Computed properties of Pu4BiAs3 (Pm-3m)

Pu4BiAs3 was built from PuBi (Fm-3m) by replacing 75% of the Bi by Sb in an ordered pattern, then replacing Sb by As.

The geometry is from PBEsol (our DFT code, 420 eV cutoff) under symmetry constraints. Single-point runs followed with the hybrid HSE06 (our DFT code).

Computing times, on virtual CPUs of a shared AMD EPYC server
Method | k-points | One run
PBEsol (our DFT code) | 6×6×6 | 2.4 min on 1 CPU
v2-sregTM (VASP) | 6×6×6 | not given
r2SCAN (our DFT code) | 6×6×6 | 1.8 min on 2 CPUs
HSE06 (our DFT code) | 5×5×5 | 3.6 min on 16 CPUs
One run is the wall time to compute the 8-atom cell from scratch, at fixed geometry with those k-points, plus any analysis of its bands, orbitals and charges, which differs between methods.

In compounds of U, Np and Pu the orbital moment opposes the spin and is usually the larger, so a spin moment doesn't compare with a measured moment. Several 5f metals to which DFT gives moments, such as δ-Pu and UAl2, really have no magnetic order. Spin-orbit coupling is left out of the properties listed below, though it is strong in a 5f shell. Energies that count from Pu use its fcc form with parallel spins, and not the stable α phase. PBEsol: Without a Hubbard U, the 5f levels lie too near the Fermi level, and PBEsol's volumes for magnetic 5f compounds are typically 4 to 5% below the measured ones. HSE06: A partly filled 5f shell can settle in one of several states, which need not be the lowest, nor the same in every cell. HSE06 tends to make a metal's bands too wide and its moments too large, so a GGA is often nearer to measurement. Bulk Pu4BiAs3 was computed with parallel spins. At its relaxed geometry under PBEsol, the lower of two antiparallel starts ends about 55 meV per magnetic atom higher, and no other order was tried.

The crystal is cubic, Pm-3m (No. 221), with a = 5.915 Å. Its sites are As 3d (0, 0, 1/2); Bi 1b (1/2, 1/2, 1/2); Pu 3c (0, 1/2, 1/2), 1a (0, 0, 0).

At 0 K, the machine-learned potential PET-OMat-S finds no imaginary vibration in a supercell of 64 atoms.

Property | PBEsol | HSE06
Formation energy (eV/atom) | −0.887 | n/a
Spin moment per atom (μB) | 2.49 | 2.50
Volume per atom (Å³) | 25.87 | n/a
Bulk modulus (GPa) | 75 | n/a

It has no band gap in PBEsol, and the states at the Fermi level are mainly Pu f. It has none in HSE06 either. r2SCAN in our DFT code disagrees on the formation energy, giving −1.228 eV/atom. rVV10 in our DFT code disagrees on the volume per atom, giving 28.15 Å³. PBEsol+SOC in the program VASP has no result, as its spins turn away from the axis along which they started.